Relaxed structures from a DFT study of Nb on Hf's site in HfO2 (P21/c)

They can include metastable forms and reference structures, such as a clean host or a free molecule. Learned potentials proposed many of the starting structures, and made any amorphous part.

A periodic cell (Hf47NbO96, charge -2, atomic moments summing to 0.8 μB), relaxed in r2SCAN:
144
Lattice="-4.249 10.3634 -5.2171 -4.249 -10.3634 -5.2171 -6.8419 0 10.4537" pbc="T T T"
Nb -7.704 0.288 -8.854
O -8.695 -1.402 -7.708
O -6.852 -4.321 -7.025
O -6.889 0.866 -6.988
Hf -10.227 -0.225 -6.748
Hf -8.036 -2.823 -6.308
Hf -8.059 2.371 -6.327
O -6.325 -1.724 -6.02
O -6.316 3.46 -6.029
O -4.541 -9.077 -5.374
O -4.489 -3.925 -5.339
O -9.61 1.247 -5.279
O -4.487 1.254 -5.34
O -4.488 6.419 -5.34
O -9.11 -1.266 -5.088
O -7.286 -3.467 -4.405
O -7.29 1.721 -4.408
O -7.283 6.901 -4.414
Hf -5.502 -7.602 -4.111
Hf -10.684 -2.379 -4.13
Hf -5.573 -2.37 -4.137
Hf -5.576 2.797 -4.142
Hf -5.547 8.016 -4.135
Hf -8.443 -4.98 -3.687
Hf -3.349 -4.965 -3.697
Hf -8.468 0.222 -3.691
Hf -3.349 0.213 -3.697
Hf -8.454 5.403 -3.699
Hf -3.353 5.392 -3.696
O -6.732 -6.059 -3.408
O -11.85 -0.872 -3.408
O -6.747 -0.869 -3.411
O -6.745 4.306 -3.415
O -10.028 -3.854 -2.72
O -4.919 -3.835 -2.726
O -10.032 1.336 -2.704
O -4.92 1.327 -2.728
O -4.923 6.488 -2.734
O -5.15 -8.992 -2.589
O -4.413 -6.468 -2.486
O -9.546 -1.338 -2.481
O -4.434 -1.331 -2.493
O -9.541 3.845 -2.494
O -4.432 3.832 -2.491
O -7.723 -4.316 -1.795
O -2.601 -4.299 -1.808
O -12.819 0.861 -1.812
O -7.719 0.869 -1.796
O -2.605 0.865 -1.812
O -7.721 6.04 -1.798
Hf -6.002 -5.409 -1.529
Hf -11.116 -0.223 -1.508
Hf -6 -0.217 -1.522
Hf -5.994 4.958 -1.527
Hf -8.903 -2.814 -1.076
Hf -3.781 -2.807 -1.08
Hf -8.897 2.376 -1.077
Hf -3.759 2.365 -1.072
Hf -8.886 7.555 -1.076
O -7.182 -6.911 -0.798
O -12.284 -1.737 -0.803
O -7.183 -1.723 -0.802
O -2.095 -1.698 -0.797
O -7.172 3.455 -0.803
O -2.06 3.464 -0.8
O -7.187 8.624 -0.783
O -10.46 -3.935 -0.107
O -5.355 -3.926 -0.117
O -10.444 1.25 -0.112
O -5.355 1.256 -0.117
O -10.465 6.441 -0.109
O -5.351 6.428 -0.114
O -9.982 -6.442 0.128
O -4.875 -6.435 0.118
O -9.976 -1.26 0.128
O -4.877 -1.255 0.121
O -9.96 3.934 0.115
O -4.862 3.921 0.12
O -8.158 -8.634 0.82
O -13.271 -3.471 0.82
O -8.154 -3.461 0.814
O -8.149 1.722 0.815
O -3.033 1.704 0.807
O -13.214 1.759 0.775
O -8.155 6.893 0.819
Hf -6.432 -7.56 1.092
Hf -11.573 -2.35 1.107
Hf -6.435 -2.375 1.088
Hf -11.564 2.802 1.077
Hf -6.43 2.806 1.088
Hf -9.334 -4.967 1.538
Hf -9.338 0.22 1.535
Hf -4.209 0.218 1.538
Hf -9.331 5.393 1.538
O -7.603 -6.039 1.801
O -12.712 -0.855 1.811
O -7.613 -0.868 1.805
O -2.522 -0.891 1.822
O -12.708 4.339 1.809
O -7.607 4.308 1.811
O -5.776 -3.85 2.49
O -10.897 -3.844 2.505
O -10.895 1.344 2.509
O -5.802 1.334 2.494
O -10.896 6.522 2.503
O -10.405 -6.521 2.736
O -10.394 -1.334 2.739
O -5.314 -1.349 2.73
O -5.297 3.84 2.734
O -10.406 3.853 2.747
O -10.395 9.028 2.714
O -8.582 -4.305 3.422
O -8.583 0.868 3.424
O -8.585 6.04 3.427
O -3.526 0.82 3.45
Hf -11.975 -5.416 3.717
Hf -6.857 -5.394 3.694
Hf -12.012 -0.215 3.67
Hf -6.864 -0.219 3.697
Hf -11.986 4.958 3.708
Hf -6.869 4.962 3.702
Hf -9.768 -2.805 4.144
Hf -9.766 2.369 4.143
Hf -4.642 2.36 4.137
Hf -9.772 7.564 4.15
Hf -9.736 -8.014 4.173
O -8.017 -6.894 4.392
O -8.043 -1.718 4.419
O -8.039 3.452 4.425
O -6.217 1.253 5.108
O -10.816 -6.43 5.342
O -10.849 -1.257 5.345
O -5.731 -1.258 5.335
O -10.852 9.06 5.292
O -10.84 3.914 5.352
O -9.019 -3.45 6.033
O -9.012 1.715 6.034
Hf -7.299 -2.371 6.311
Hf -7.292 2.802 6.322
Hf -5.073 0.213 6.745
O -8.472 -0.874 7.037
O -8.472 4.301 7.037
O -6.634 1.323 7.713
Hf -7.711 -0.224 8.942

A periodic cell (Hf47NbO96, atomic moments summing to 0.8 μB), relaxed in r2SCAN:
144
Lattice="-4.249 10.3634 -5.2171 -4.249 -10.3634 -5.2171 -6.8419 0 10.4537" pbc="T T T"
Nb -7.602 0.243 -8.897
O -8.69 -1.336 -7.694
O -6.859 -4.309 -7.02
O -6.892 0.851 -7.033
Hf -10.254 -0.215 -6.735
Hf -8.035 -2.807 -6.296
Hf -8.045 2.383 -6.293
O -6.32 -1.718 -6.012
O -6.314 3.449 -6.028
O -4.486 -9.103 -5.326
O -4.492 -3.925 -5.333
O -4.499 1.25 -5.34
O -9.606 1.26 -5.32
O -4.491 6.439 -5.335
O -9.123 -1.257 -5.089
O -7.291 -3.461 -4.405
O -7.287 1.712 -4.416
O -7.282 6.907 -4.404
Hf -5.573 -7.555 -4.126
Hf -10.691 -2.374 -4.122
Hf -5.575 -2.375 -4.125
Hf -5.574 2.803 -4.131
Hf -5.558 8.013 -4.122
Hf -8.468 -4.964 -3.686
Hf -3.356 -4.964 -3.693
Hf -8.469 0.215 -3.684
Hf -3.354 0.213 -3.691
Hf -8.462 5.404 -3.688
Hf -3.356 5.398 -3.694
O -6.749 -6.048 -3.408
O -11.865 -0.87 -3.401
O -6.749 -0.87 -3.404
O -6.748 4.31 -3.413
O -4.934 -9.023 -2.7
O -10.036 -3.847 -2.715
O -4.919 -3.847 -2.719
O -10.035 1.335 -2.713
O -4.919 1.333 -2.722
O -4.919 6.52 -2.722
O -4.44 -6.514 -2.486
O -9.554 -1.334 -2.479
O -4.436 -1.335 -2.484
O -9.553 3.848 -2.481
O -4.439 3.846 -2.489
O -7.725 -4.311 -1.794
O -2.608 -4.312 -1.801
O -12.84 0.87 -1.789
O -7.724 0.871 -1.795
O -2.607 0.871 -1.801
O -7.725 6.05 -1.796
Hf -6.009 -5.395 -1.517
Hf -11.123 -0.217 -1.51
Hf -6.006 -0.217 -1.516
Hf -6.005 4.965 -1.519
Hf -8.901 -2.807 -1.073
Hf -3.777 -2.806 -1.073
Hf -8.899 2.374 -1.075
Hf -3.784 2.374 -1.081
Hf -8.9 7.557 -1.074
O -7.183 -6.9 -0.794
O -12.292 -1.727 -0.793
O -7.182 -1.72 -0.795
O -2.06 -1.711 -0.794
O -7.183 3.462 -0.798
O -2.067 3.459 -0.799
O -7.186 8.644 -0.793
O -10.466 -3.928 -0.104
O -5.347 -3.923 -0.108
O -10.47 1.258 -0.103
O -5.353 1.258 -0.112
O -10.468 6.436 -0.105
O -5.355 6.438 -0.111
O -9.99 -6.438 0.131
O -4.87 -6.438 0.123
O -9.983 -1.255 0.132
O -4.87 -1.255 0.126
O -9.989 3.922 0.132
O -4.87 3.926 0.123
O -8.16 -8.64 0.819
O -13.264 -3.478 0.813
O -8.155 -3.463 0.817
O -13.285 1.715 0.816
O -8.158 1.72 0.815
O -3.042 1.723 0.811
O -8.158 6.902 0.815
Hf -6.441 -7.555 1.097
Hf -11.56 -2.376 1.099
Hf -6.44 -2.373 1.095
Hf -11.552 2.808 1.1
Hf -6.439 2.808 1.093
Hf -9.333 -4.965 1.537
Hf -9.334 0.217 1.536
Hf -4.219 0.22 1.534
Hf -9.332 5.398 1.536
O -7.617 -6.053 1.818
O -12.754 -0.897 1.83
O -7.617 -0.87 1.815
O -2.507 -0.867 1.815
O -12.735 4.302 1.822
O -7.614 4.311 1.812
O -10.899 -3.848 2.509
O -5.786 -3.847 2.501
O -10.913 1.331 2.505
O -5.79 1.335 2.503
O -10.903 6.513 2.506
O -10.42 -6.516 2.74
O -10.429 -1.332 2.742
O -5.308 -1.333 2.736
O -10.419 3.842 2.737
O -5.304 3.848 2.735
O -10.42 9.028 2.739
O -8.591 -4.314 3.43
O -8.596 0.867 3.427
O -3.481 0.873 3.424
O -8.589 6.049 3.424
Hf -11.987 -5.398 3.713
Hf -6.872 -5.399 3.706
Hf -11.989 -0.227 3.707
Hf -6.875 -0.216 3.707
Hf -11.984 4.963 3.712
Hf -6.873 4.964 3.705
Hf -9.769 -7.987 4.141
Hf -9.77 2.37 4.147
Hf -4.652 2.375 4.145
Hf -9.765 7.556 4.149
Hf -9.767 -2.809 4.15
O -8.05 -6.907 4.431
O -8.05 -1.721 4.427
O -8.052 3.459 4.427
O -6.222 1.256 5.115
O -5.739 -1.257 5.347
O -10.849 -6.436 5.355
O -10.85 -1.26 5.354
O -10.852 3.924 5.352
O -10.815 9.107 5.351
O -9.022 -3.464 6.04
O -9.027 1.719 6.038
Hf -7.305 -2.375 6.317
Hf -7.309 2.807 6.317
Hf -5.084 0.217 6.755
O -8.479 -0.873 7.044
O -8.483 4.306 7.043
O -6.655 1.336 7.73
Hf -7.73 -0.215 8.935

A periodic cell (Hf23NbO48, charge +1), relaxed in HSE06:
72
Lattice="5.9776 -5.1817 -5.2301 5.9776 5.1817 -5.2301 3.3847 0 10.4407" pbc="T T T"
O 8.493 0.883 -7.044
Hf 10.189 -0.234 -6.754
Hf 7.291 -2.795 -6.334
Hf 7.317 2.369 -6.318
O 9.013 -1.737 -6.01
O 10.839 1.27 -5.369
O 6.219 -1.259 -5.115
O 11.324 -1.256 -5.117
O 6.262 3.998 -5.037
O 8.008 -3.532 -4.383
O 8.046 1.724 -4.423
Hf 9.759 2.799 -4.161
Hf 9.787 -2.372 -4.131
Hf 6.872 0.213 -3.702
Hf 11.991 0.219 -3.715
O 8.58 -0.895 -3.422
O 5.365 -3.892 -2.788
O 10.419 1.331 -2.751
O 5.306 1.342 -2.725
O 5.771 -1.346 -2.505
O 10.908 -1.34 -2.514
O 5.816 3.878 -2.506
O 7.58 -4.338 -1.874
O 2.494 0.877 -1.797
O 7.614 0.863 -1.816
O 12.732 0.879 -1.828
Hf 4.215 -0.206 -1.528
Hf 9.336 -0.216 -1.539
Hf 14.44 -0.208 -1.544
Hf 6.438 -2.792 -1.096
Hf 6.449 2.375 -1.094
O 3.046 -1.715 -0.802
O 8.162 -1.736 -0.824
O 8.162 3.464 -0.82
O 4.864 1.26 -0.112
O 9.986 1.258 -0.132
O 5.358 -1.259 0.109
O 10.468 -1.256 0.1
O 7.189 -3.474 0.769
O 7.178 1.726 0.795
O 12.301 1.715 0.781
Hf 8.898 -2.372 1.073
Hf 8.901 2.805 1.079
Nb 0.914 0.244 1.516
Hf 6.007 0.218 1.517
Hf 11.122 0.214 1.507
O 7.718 -0.875 1.801
O 12.834 -0.882 1.813
O 2.515 -0.832 1.775
O 7.729 4.314 1.803
O 9.546 -3.839 2.493
O 4.424 1.331 2.496
O 9.559 1.331 2.483
O 4.863 -1.329 2.709
O 10.038 -1.333 2.716
O 10.031 3.849 2.739
O 6.743 0.869 3.408
Hf 3.352 -0.208 3.706
Hf 8.466 -0.206 3.686
Hf 5.567 -2.804 4.127
Hf 5.586 2.379 4.14
O 7.295 -1.723 4.409
O 7.327 3.457 4.424
O 9.155 -3.942 5.13
O 4.004 1.254 5.101
O 9.128 1.275 5.099
O 4.49 -1.253 5.337
O 6.317 1.73 6.029
Hf 8.023 -2.364 6.291
Hf 8.04 2.811 6.316
Hf 5.142 0.218 6.749
O 6.856 -0.866 7.025

A periodic cell (Hf23NbO48, net moment 1 μB), relaxed in HSE06:
72
Lattice="5.9776 -5.1817 -5.2301 5.9776 5.1817 -5.2301 3.3847 0 10.4407" pbc="T T T"
O 8.48 0.87 -7.038
Hf 10.202 -0.215 -6.76
Hf 7.305 -2.809 -6.319
Hf 7.308 2.38 -6.312
O 9.023 -1.728 -6.028
O 10.85 1.253 -5.343
O 6.221 -1.256 -5.112
O 11.329 -1.262 -5.112
O 6.263 3.935 -5.101
O 8.029 -3.482 -4.428
O 8.053 1.705 -4.431
Hf 9.763 -2.379 -4.144
Hf 9.755 2.805 -4.146
Hf 6.873 0.215 -3.705
Hf 11.989 0.213 -3.706
O 8.587 -0.884 -3.419
O 5.304 -3.856 -2.722
O 5.311 1.338 -2.732
O 10.421 1.331 -2.736
O 5.787 -1.338 -2.501
O 10.904 -1.338 -2.504
O 5.793 3.854 -2.494
O 7.581 -4.333 -1.84
O 2.506 0.871 -1.813
O 7.618 0.867 -1.813
O 12.738 0.874 -1.821
Hf 4.22 -0.214 -1.531
Hf 9.334 -0.219 -1.533
Hf 14.46 -0.213 -1.533
Hf 6.431 -2.805 -1.089
Hf 6.444 2.377 -1.094
O 3.059 -1.728 -0.808
O 8.163 -1.735 -0.818
O 8.159 3.464 -0.806
O 4.874 1.253 -0.12
O 9.987 1.255 -0.125
O 5.361 -1.26 0.113
O 10.468 -1.258 0.106
O 7.189 -3.472 0.787
O 7.183 1.721 0.798
O 12.297 1.719 0.79
Hf 8.9 -2.377 1.076
Hf 8.904 2.809 1.079
Nb 0.908 0.241 1.543
Hf 6.009 0.216 1.519
Hf 11.123 0.215 1.518
O 2.581 -0.893 1.808
O 7.723 -0.875 1.8
O 12.833 -0.878 1.804
O 7.729 4.308 1.81
O 9.557 -3.847 2.487
O 4.435 1.331 2.492
O 9.553 1.334 2.487
O 4.911 -1.333 2.721
O 10.035 -1.335 2.72
O 10.041 3.849 2.716
O 6.75 0.871 3.408
Hf 3.35 -0.22 3.685
Hf 8.47 -0.213 3.692
Hf 5.578 -2.809 4.133
Hf 5.585 2.375 4.139
O 7.299 -1.725 4.413
O 7.308 3.47 4.423
O 9.135 -3.93 5.117
O 4.009 1.254 5.098
O 9.123 1.261 5.097
O 4.493 -1.254 5.33
O 6.328 1.729 6.022
Hf 8.041 -2.383 6.301
Hf 8.059 2.83 6.307
Hf 5.154 0.219 6.738
O 6.866 -0.872 7.02

A periodic cell (Hf23NbO48, charge -1, net moment 2 μB), relaxed in HSE06:
72
Lattice="5.9776 -5.1817 -5.2301 5.9776 5.1817 -5.2301 3.3847 0 10.4407" pbc="T T T"
O 8.455 0.846 -7.023
Hf 10.209 -0.207 -6.765
Hf 7.322 -2.831 -6.29
Hf 7.297 2.386 -6.317
O 9.03 -1.721 -6.05
O 10.852 1.249 -5.324
O 6.216 3.886 -5.17
O 6.223 -1.258 -5.111
O 11.341 -1.254 -5.117
O 8.058 -3.421 -4.444
O 8.037 1.73 -4.423
Hf 9.741 -2.38 -4.159
Hf 9.757 2.817 -4.143
Hf 6.871 0.216 -3.711
Hf 11.979 0.215 -3.701
O 8.604 -0.845 -3.427
O 5.218 -3.823 -2.673
O 5.306 1.326 -2.743
O 10.416 1.343 -2.727
O 5.806 -1.331 -2.505
O 10.899 -1.328 -2.498
O 5.763 3.812 -2.495
O 7.615 -4.288 -1.813
O 2.515 0.862 -1.823
O 7.613 0.874 -1.814
O 12.732 0.875 -1.819
Hf 4.226 -0.222 -1.539
Hf 9.329 -0.213 -1.532
Hf 14.461 -0.215 -1.536
Hf 6.432 -2.812 -1.094
Hf 6.431 2.375 -1.096
O 3.063 -1.74 -0.823
O 8.158 -1.717 -0.808
O 8.153 3.467 -0.812
O 4.88 1.251 -0.127
O 9.98 1.259 -0.125
O 5.36 -1.254 0.109
O 10.464 -1.255 0.111
O 7.184 -3.463 0.801
O 7.184 1.722 0.799
O 12.283 1.729 0.799
Hf 8.903 -2.379 1.08
Hf 8.902 2.814 1.07
Hf 6.009 0.217 1.519
Hf 11.119 0.215 1.525
Nb 0.855 0.216 1.558
O 2.627 -0.877 1.806
O 7.726 -0.873 1.799
O 12.826 -0.868 1.791
O 7.724 4.308 1.806
O 9.563 -3.859 2.481
O 4.447 1.339 2.487
O 9.544 1.341 2.485
O 4.937 -1.33 2.724
O 10.029 -1.344 2.722
O 10.048 3.849 2.692
O 6.755 0.876 3.406
Hf 3.341 -0.21 3.667
Hf 8.472 -0.224 3.694
Hf 5.579 -2.805 4.136
Hf 5.578 2.377 4.132
O 7.291 -1.718 4.414
O 7.274 3.483 4.414
O 9.083 -3.912 5.096
O 9.117 1.246 5.094
O 4.009 1.26 5.098
O 4.489 -1.251 5.322
O 6.327 1.726 6.013
Hf 8.059 -2.399 6.308
Hf 8.054 2.836 6.295
Hf 5.158 0.216 6.73
O 6.874 -0.873 7.014

A periodic cell (Hf23NbO48, charge -2, net moment 1 μB), relaxed in HSE06:
72
Lattice="5.9776 -5.1817 -5.2301 5.9776 5.1817 -5.2301 3.3847 0 10.4407" pbc="T T T"
O 8.418 0.81 -6.993
Hf 10.236 -0.216 -6.768
Hf 7.339 -2.841 -6.287
Hf 7.296 2.383 -6.308
O 9.039 -1.734 -6.053
O 10.847 1.249 -5.287
O 6.216 3.893 -5.172
O 6.257 -1.255 -5.12
O 11.362 -1.256 -5.117
O 8.103 -3.436 -4.468
O 8.026 1.746 -4.403
Hf 9.74 -2.384 -4.174
Hf 4.746 -2.437 -4.119
Hf 9.744 2.835 -4.129
Hf 6.875 0.211 -3.709
Hf 11.979 0.225 -3.701
Nb 6.752 -4.87 -3.622
O 8.617 -0.838 -3.429
O 5.307 1.326 -2.744
O 10.418 1.351 -2.71
O 5.045 -3.799 -2.578
O 5.818 -1.288 -2.489
O 10.908 -1.325 -2.494
O 5.789 3.789 -2.507
O 7.584 -4.319 -1.77
O 2.521 0.852 -1.836
O 7.622 0.871 -1.81
O 12.741 0.876 -1.825
Hf 4.227 -0.235 -1.541
Hf 9.335 -0.216 -1.529
Hf 14.476 -0.222 -1.537
Hf 6.414 -2.815 -1.119
Hf 6.434 2.373 -1.105
O 3.06 -1.748 -0.817
O 8.163 -1.724 -0.817
O 8.162 3.455 -0.814
O 4.898 1.247 -0.135
O 9.986 1.255 -0.118
O 5.359 -1.257 0.113
O 10.469 -1.257 0.113
O 7.191 -3.464 0.8
O 7.193 1.714 0.799
O 12.302 1.703 0.796
Hf 8.906 -2.39 1.072
Hf 8.906 2.812 1.068
Hf 6.011 0.214 1.518
Hf 11.129 0.215 1.541
O 7.729 -0.878 1.796
O 12.822 -0.885 1.803
O 2.628 -0.835 1.792
O 7.728 4.302 1.804
O 9.578 -3.874 2.462
O 4.455 1.343 2.486
O 9.537 1.341 2.485
O 10.024 -1.36 2.718
O 4.946 -1.33 2.728
O 10.061 3.841 2.686
O 6.763 0.875 3.403
Hf 3.33 -0.211 3.648
Hf 8.48 -0.235 3.697
Hf 5.583 2.375 4.132
Hf 5.597 -2.807 4.151
O 7.303 -1.715 4.418
O 7.27 3.488 4.415
O 9.069 -3.903 5.049
O 9.115 1.242 5.097
O 4.016 1.256 5.087
O 4.495 -1.257 5.32
O 6.337 1.724 6.008
Hf 8.073 2.846 6.294
Hf 5.184 0.203 6.719
O 6.894 -0.883 7.011

A periodic cell (Hf23NbO48, charge -3), relaxed in HSE06:
72
Lattice="5.9776 -5.1817 -5.2301 5.9776 5.1817 -5.2301 3.3847 0 10.4407" pbc="T T T"
O 8.428 0.798 -6.992
Hf 10.234 -0.222 -6.773
Hf 7.342 -2.885 -6.263
Hf 7.308 2.379 -6.341
O 9.038 -1.718 -6.021
O 10.865 1.247 -5.286
O 6.335 3.817 -5.228
O 11.369 -1.254 -5.106
O 6.248 -1.236 -5.114
O 8.075 -3.418 -4.437
O 8.055 1.725 -4.425
Hf 9.726 -2.375 -4.171
Hf 4.731 -2.435 -4.117
Hf 9.743 2.844 -4.145
Nb 6.659 -4.905 -3.743
Hf 6.872 0.229 -3.723
Hf 11.993 0.224 -3.685
O 8.615 -0.832 -3.415
O 5.334 1.34 -2.749
O 10.421 1.359 -2.718
O 5.054 -3.796 -2.579
O 5.844 -1.3 -2.49
O 10.911 -1.315 -2.487
O 5.808 3.802 -2.495
O 2.578 0.882 -1.867
O 7.561 -4.291 -1.837
O 7.635 0.891 -1.813
O 12.748 0.898 -1.826
Hf 4.246 -0.225 -1.559
Hf 9.334 -0.207 -1.528
Hf 14.525 -0.197 -1.489
Hf 6.421 -2.822 -1.112
Hf 6.43 2.38 -1.108
O 3.096 -1.757 -0.844
O 8.16 -1.71 -0.807
O 8.151 3.483 -0.809
O 4.896 1.253 -0.133
O 9.978 1.268 -0.127
O 5.371 -1.249 0.115
O 10.463 -1.248 0.115
O 7.21 -3.477 0.789
O 7.204 1.718 0.791
O 12.281 1.714 0.802
Hf 8.916 -2.384 1.081
Hf 8.916 2.838 1.068
Hf 6.016 0.228 1.515
Hf 11.128 0.207 1.553
O 7.718 -0.885 1.801
O 2.603 -0.845 1.772
O 7.736 4.303 1.831
O 12.746 -0.924 1.866
O 9.603 -3.878 2.449
O 4.458 1.348 2.48
O 9.534 1.347 2.479
O 10.001 -1.365 2.73
O 4.927 -1.318 2.718
O 10.096 3.853 2.659
O 6.774 0.898 3.385
Hf 3.297 -0.191 3.615
Hf 8.484 -0.235 3.71
Hf 5.59 -2.798 4.148
Hf 5.605 2.386 4.139
O 7.26 -1.666 4.431
O 7.281 3.519 4.416
O 8.971 -3.763 4.985
O 9.124 1.244 5.087
O 4.014 1.272 5.068
O 4.488 -1.235 5.304
O 6.353 1.745 5.988
Hf 8.121 2.945 6.27
Hf 5.206 0.225 6.703
O 6.911 -0.861 7.003

A periodic cell (Hf23NbO48, charge +1), relaxed in DD-RSH-CAM:
72
Lattice="5.9776 -5.1817 -5.2301 5.9776 5.1817 -5.2301 3.3847 0 10.4407" pbc="T T T"
O 8.5 0.892 -7.056
Hf 10.185 -0.232 -6.753
Hf 7.295 -2.794 -6.333
Hf 7.323 2.372 -6.319
O 9.007 -1.73 -5.998
O 10.848 1.272 -5.373
O 6.209 -1.261 -5.112
O 11.313 -1.259 -5.113
O 6.255 4.002 -5.028
O 8.011 -3.547 -4.393
O 8.052 1.714 -4.435
Hf 9.754 2.798 -4.162
Hf 9.781 -2.377 -4.131
Hf 6.877 0.211 -3.701
Hf 11.995 0.216 -3.714
O 8.574 -0.905 -3.41
O 5.378 -3.896 -2.795
O 10.429 1.33 -2.755
O 5.317 1.341 -2.728
O 5.762 -1.346 -2.502
O 10.898 -1.339 -2.511
O 5.807 3.882 -2.502
O 7.583 -4.33 -1.889
O 2.501 0.886 -1.809
O 7.621 0.873 -1.829
O 12.739 0.888 -1.841
Hf 4.212 -0.203 -1.529
Hf 9.332 -0.214 -1.539
Hf 14.437 -0.205 -1.544
Hf 6.442 -2.789 -1.096
Hf 6.453 2.377 -1.093
O 3.04 -1.706 -0.79
O 8.156 -1.726 -0.811
O 8.155 3.475 -0.808
O 4.873 1.262 -0.115
O 9.996 1.26 -0.135
O 5.348 -1.261 0.112
O 10.458 -1.258 0.104
O 7.195 -3.484 0.756
O 7.184 1.716 0.783
O 12.307 1.705 0.768
Hf 8.893 -2.375 1.073
Hf 8.897 2.803 1.079
Nb 0.917 0.244 1.518
Hf 6.011 0.216 1.517
Hf 11.126 0.212 1.508
O 7.712 -0.885 1.813
O 12.829 -0.892 1.827
O 2.503 -0.836 1.783
O 7.723 4.305 1.816
O 9.557 -3.841 2.491
O 4.434 1.329 2.493
O 9.569 1.33 2.48
O 4.851 -1.328 2.711
O 10.028 -1.333 2.72
O 10.021 3.851 2.743
O 6.749 0.878 3.395
Hf 3.347 -0.205 3.704
Hf 8.462 -0.203 3.685
Hf 5.571 -2.802 4.128
Hf 5.59 2.382 4.141
O 7.288 -1.713 4.421
O 7.323 3.467 4.437
O 9.166 -3.943 5.13
O 4.014 1.255 5.097
O 9.138 1.278 5.095
O 4.48 -1.254 5.339
O 6.324 1.721 6.017
Hf 8.019 -2.366 6.29
Hf 8.037 2.809 6.316
Hf 5.146 0.216 6.749
O 6.85 -0.875 7.037

A periodic cell (Hf23NbO48, net moment 1 μB), relaxed in DD-RSH-CAM:
72
Lattice="5.9776 -5.1817 -5.2301 5.9776 5.1817 -5.2301 3.3847 0 10.4407" pbc="T T T"
O 8.486 0.88 -7.051
Hf 10.199 -0.212 -6.762
Hf 7.309 -2.807 -6.317
Hf 7.312 2.383 -6.311
O 9.017 -1.718 -6.017
O 10.86 1.255 -5.347
O 6.211 -1.257 -5.108
O 11.319 -1.263 -5.109
O 6.252 3.934 -5.096
O 8.033 -3.49 -4.438
O 8.059 1.695 -4.444
Hf 9.759 -2.383 -4.144
Hf 9.751 2.802 -4.147
Hf 6.877 0.212 -3.704
Hf 11.993 0.21 -3.706
O 8.581 -0.893 -3.407
O 5.318 -3.858 -2.727
O 5.321 1.336 -2.735
O 10.431 1.33 -2.739
O 5.777 -1.337 -2.497
O 10.894 -1.337 -2.501
O 5.783 3.856 -2.492
O 7.587 -4.322 -1.853
O 2.512 0.881 -1.825
O 7.624 0.877 -1.825
O 12.744 0.883 -1.833
Hf 4.215 -0.212 -1.531
Hf 9.33 -0.216 -1.534
Hf 14.456 -0.211 -1.533
Hf 6.435 -2.803 -1.088
Hf 6.448 2.38 -1.094
O 3.053 -1.718 -0.796
O 8.156 -1.725 -0.805
O 8.153 3.474 -0.794
O 4.884 1.255 -0.124
O 9.997 1.257 -0.129
O 5.351 -1.262 0.116
O 10.458 -1.259 0.11
O 7.195 -3.481 0.776
O 7.189 1.712 0.786
O 12.303 1.709 0.777
Hf 8.896 -2.38 1.076
Hf 8.9 2.807 1.078
Nb 0.916 0.241 1.544
Hf 6.014 0.214 1.519
Hf 11.127 0.212 1.519
O 2.573 -0.903 1.819
O 7.718 -0.885 1.813
O 12.827 -0.888 1.816
O 7.723 4.298 1.823
O 9.567 -3.848 2.484
O 4.444 1.329 2.488
O 9.563 1.333 2.484
O 4.9 -1.332 2.724
O 10.026 -1.333 2.723
O 10.031 3.85 2.72
O 6.756 0.88 3.396
Hf 3.344 -0.217 3.684
Hf 8.465 -0.211 3.691
Hf 5.582 -2.806 4.134
Hf 5.589 2.378 4.139
O 7.293 -1.715 4.425
O 7.302 3.48 4.435
O 9.144 -3.929 5.115
O 4.019 1.255 5.094
O 9.134 1.262 5.094
O 4.483 -1.256 5.333
O 6.333 1.719 6.01
Hf 8.037 -2.385 6.301
Hf 8.055 2.826 6.306
Hf 5.157 0.216 6.738
O 6.86 -0.882 7.032

A periodic cell (Hf23NbO48, charge -1, net moment 2 μB), relaxed in DD-RSH-CAM:
72
Lattice="5.9776 -5.1817 -5.2301 5.9776 5.1817 -5.2301 3.3847 0 10.4407" pbc="T T T"
O 8.461 0.858 -7.037
Hf 10.205 -0.202 -6.768
Hf 7.325 -2.826 -6.29
Hf 7.3 2.39 -6.314
O 9.024 -1.709 -6.038
O 10.863 1.25 -5.328
O 6.202 3.882 -5.169
O 6.213 -1.26 -5.107
O 11.33 -1.255 -5.115
O 8.066 -3.429 -4.458
O 8.044 1.719 -4.436
Hf 9.738 -2.382 -4.16
Hf 9.754 2.814 -4.143
Hf 6.874 0.213 -3.71
Hf 11.983 0.213 -3.701
O 8.597 -0.855 -3.415
O 5.23 -3.824 -2.676
O 5.315 1.323 -2.746
O 10.425 1.341 -2.73
O 5.796 -1.33 -2.501
O 10.889 -1.326 -2.494
O 5.748 3.812 -2.492
O 7.624 -4.275 -1.822
O 2.52 0.872 -1.834
O 7.619 0.884 -1.826
O 12.737 0.884 -1.831
Hf 4.222 -0.22 -1.539
Hf 9.325 -0.21 -1.532
Hf 14.456 -0.212 -1.536
Hf 6.437 -2.811 -1.093
Hf 6.435 2.379 -1.097
O 3.057 -1.731 -0.811
O 8.152 -1.706 -0.796
O 8.147 3.476 -0.799
O 4.889 1.253 -0.131
O 9.989 1.261 -0.129
O 5.35 -1.256 0.113
O 10.454 -1.256 0.115
O 7.19 -3.472 0.79
O 7.19 1.713 0.786
O 12.289 1.719 0.787
Hf 8.899 -2.381 1.079
Hf 8.897 2.812 1.07
Hf 6.013 0.214 1.52
Hf 11.123 0.212 1.525
Nb 0.864 0.208 1.559
O 2.628 -0.891 1.821
O 7.72 -0.881 1.811
O 12.821 -0.877 1.801
O 7.718 4.299 1.819
O 9.572 -3.861 2.478
O 4.457 1.337 2.483
O 9.554 1.339 2.482
O 4.93 -1.329 2.728
O 10.019 -1.34 2.725
O 10.037 3.85 2.696
O 6.761 0.885 3.394
Hf 3.337 -0.208 3.666
Hf 8.467 -0.222 3.694
Hf 5.583 -2.802 4.137
Hf 5.581 2.38 4.133
O 7.285 -1.708 4.426
O 7.266 3.492 4.426
O 9.094 -3.91 5.092
O 9.127 1.246 5.091
O 4.019 1.262 5.095
O 4.48 -1.253 5.326
O 6.331 1.715 6.001
Hf 8.054 -2.403 6.307
Hf 8.049 2.831 6.294
Hf 5.161 0.213 6.732
O 6.867 -0.884 7.026
